Relaxed structures: ZnS

In ZnS at 12 GPa, every Zn atom was replaced by Mg, Cd or Hg. Each began in the structure of ZnS, and the atoms and the lattice relaxed at 12 GPa within its symmetry.

MgS (P63mc), at 12 GPa, relaxed in PBEsol (GPAW):
{"group": "P6_3mc", "cell": {"a": 3.837, "c": 12.142}, "sites": [["Mg", "2a", 0, 0, 0.497], ["Mg", "2b", "1/3", "2/3", 0.2484], ["S", "2a", 0, 0, 0.1895], ["S", "2b", "1/3", "2/3", 0.4402]]}

CdS (P63mc), at 12 GPa, relaxed in PBEsol (GPAW):
{"group": "P6_3mc", "cell": {"a": 3.924, "c": 12.838}, "sites": [["Cd", "2a", 0, 0, 0.0001], ["Cd", "2b", "1/3", "2/3", 0.2501], ["S", "2a", 0, 0, 0.1873], ["S", "2b", "1/3", "2/3", 0.4375]]}

HgS (P63mc), at 12 GPa, relaxed in PBEsol (GPAW):
{"group": "P6_3mc", "cell": {"a": 3.967, "c": 13.047}, "sites": [["Hg", "2a", 0, 0, 0.0006], ["Hg", "2b", "1/3", "2/3", 0.2505], ["S", "2a", 0, 0, 0.1868], ["S", "2b", "1/3", "2/3", 0.437]]}
